Orthorhombic Co8GeP5 from first principles

The starting structure is that of V4P3 (Cmcm), with V replaced by Co, and the P on one of its sites replaced by Ge.

VASP relaxed the atoms and the lattice in PBE, with PBE PAW potentials (P, Co, Ge_d), a 520 eV cutoff, Gaussian smearing of 0.1 eV and 8×8×2 k-points along the computed cell's own vectors. The spins are collinear and spin–orbit coupling is left out, so no moment has an orbital part. An atom's moment is the part within a sphere round it, so the atoms' moments needn't add up to the cell's.

Computing times, on virtual CPUs of a shared Intel Xeon server
Method | k-points | Work | Runs | Total CPU time
PBE (VASP) | 8×8×2 | 1 cell of 28 atoms, relaxed | 4 | 15 h
A total includes any relaxation, mostly from another method's geometry, and further runs for band edges, spin states, other properties or references, whose cells and meshes can differ.

The PBE formation energy is against the pure elements, each relaxed by the same method, and has no fitted corrections. In a test on known compounds, such values lay typically 0.05 eV per atom from measured enthalpies, and over 0.18 in one case of ten. It doesn't show whether the crystal is stable against other compounds.

The crystal is orthorhombic (Cmcm). Its 28-atom cell in POSCAR format:
Co8GeP5
1.0
-3.2023 0 0
-1.6011 6.2148 0
0 0 -16.1526
P Co Ge
10 16 2
Direct
0.9074 0.1852 0.3816
0.0926 0.8148 0.6184
0.9074 0.1852 0.1184
0.0926 0.8148 0.8816
0.8459 0.3082 0.5718
0.1541 0.6918 0.4282
0.8459 0.3082 0.9282
0.1541 0.6918 0.0718
0.398 0.204 0.75
0.602 0.796 0.25
0.7369 0.5262 0.347
0.2631 0.4738 0.653
0.7369 0.5262 0.153
0.2631 0.4738 0.847
0.5362 0.9277 0.3729
0.4638 0.0723 0.6271
0.5362 0.9277 0.1271
0.4638 0.0723 0.8729
0.674 0.6521 0.5396
0.326 0.3479 0.4604
0.674 0.6521 0.9604
0.326 0.3479 0.0396
0 0 0.5
0 0 0
0.0267 0.9467 0.75
0.9733 0.0533 0.25
0.6856 0.6287 0.75
0.3144 0.3713 0.25

Spin moments in μB, in the same order of atoms:
PBE: 0.00 0.00 0.00 0.00 0.00 0.00 0.00 0.00 0.00 0.00 0.00 0.00 0.00 0.00 0.00 0.00 0.00 0.00 0.00 0.00 0.00 0.00 0.04 0.04 0.00 0.00 0.00 0.00

Property | Method and value
Net spin moment of the 28-atom cell | PBE gives 0.11 μB
Formation energy | PBE gives −0.425 eV/atom
Volume | PBE gives 11.48 Å³ per atom

In PBE the state given has no atom with a moment of 0.1 μB or more, and no gap or one of under 0.1 eV. Its spins started with sizes of 2.5 μB on Co. The crystal was relaxed from a start with parallel spins. No antiparallel start was tried, and one might keep its moments. The relaxation kept the symmetry of the atoms and their starting spins. Any distortions of under 0.02 Å were then averaged out.